Relaxed structures: Sn3GeSi2

Biaxial strain was applied to Sn3GeSi2 in the (10-10) plane. Positive strain is tensile. Indices refer to the conventional cell of the ordered crystal (P3m1). The atoms and the rest of the lattice relaxed, so that the only stress is the imposed one.

Sn3GeSi2 (P3m1), -1% biaxial strain in the (10-10) plane, relaxed in PBE (GPAW):
{"group": "Cm", "cell": {"a": 7.528, "b": 4.277, "c": 10.474, "beta": 90.24}, "sites": [["Ge", "2a", 0.3323, 0, 0.8487], ["Si", "2a", 0.1674, 0.5, 0.4095], ["Si", "2a", 0.3342, 0, 0.0793], ["Sn", "2a", 0.0005, 0, 0.762], ["Sn", "2a", 0.1662, 0.5, 0.1601], ["Sn", "2a", 0.4995, 0.5, 0.4904]]}

Sn3GeSi2 (P3m1), -0.5% biaxial strain in the (10-10) plane, relaxed in PBE (GPAW):
{"group": "Cm", "cell": {"a": 7.508, "b": 4.298, "c": 10.527, "beta": 90.12}, "sites": [["Ge", "2a", 0.3326, 0, 0.849], ["Si", "2a", 0.1671, 0.5, 0.4093], ["Si", "2a", 0.3339, 0, 0.0791], ["Sn", "2a", 0.0003, 0, 0.7619], ["Sn", "2a", 0.1664, 0.5, 0.1602], ["Sn", "2a", 0.4997, 0.5, 0.4906]]}

Sn3GeSi2 (P3m1), +0.5% biaxial strain in the (10-10) plane, relaxed in PBE (GPAW):
{"group": "Cm", "cell": {"a": 7.461, "b": 4.341, "c": 10.632, "beta": 90.12}, "sites": [["Ge", "2a", 0.3339, 0, 0.1505], ["Si", "2a", 0.1663, 0.5, 0.5912], ["Si", "2a", 0.3329, 0, 0.9213], ["Sn", "2a", 0.0003, 0, 0.5092], ["Sn", "2a", 0.1669, 0.5, 0.8395], ["Sn", "2a", 0.4997, 0.5, 0.2383]]}

Sn3GeSi2 (P3m1), +1% biaxial strain in the (10-10) plane, relaxed in PBE (GPAW):
{"group": "Cm", "cell": {"a": 7.442, "b": 4.363, "c": 10.685, "beta": 90.24}, "sites": [["Ge", "2a", 0.1657, 0.5, 0.8498], ["Si", "2a", 0.1674, 0.5, 0.0785], ["Si", "2a", 0.334, 0, 0.4086], ["Sn", "2a", 0.0005, 0, 0.7616], ["Sn", "2a", 0.3328, 0, 0.1607], ["Sn", "2a", 0.4995, 0.5, 0.4909]]}

Sn3GeSi2 (P3m1), +1% biaxial strain in the (10-10) plane, other dimensions held, relaxed in PBE (GPAW):
{"group": "Cm", "cell": {"a": 7.482, "b": 4.363, "c": 10.685, "beta": 90.0}, "sites": [["Ge", "2a", 0.166, 0.5, 0.1503], ["Si", "2a", 0.1673, 0.5, 0.9214], ["Si", "2a", 0.3338, 0, 0.5913], ["Sn", "2a", 0.0006, 0, 0.2382], ["Sn", "2a", 0.3329, 0, 0.8395], ["Sn", "2a", 0.4995, 0.5, 0.5092]]}
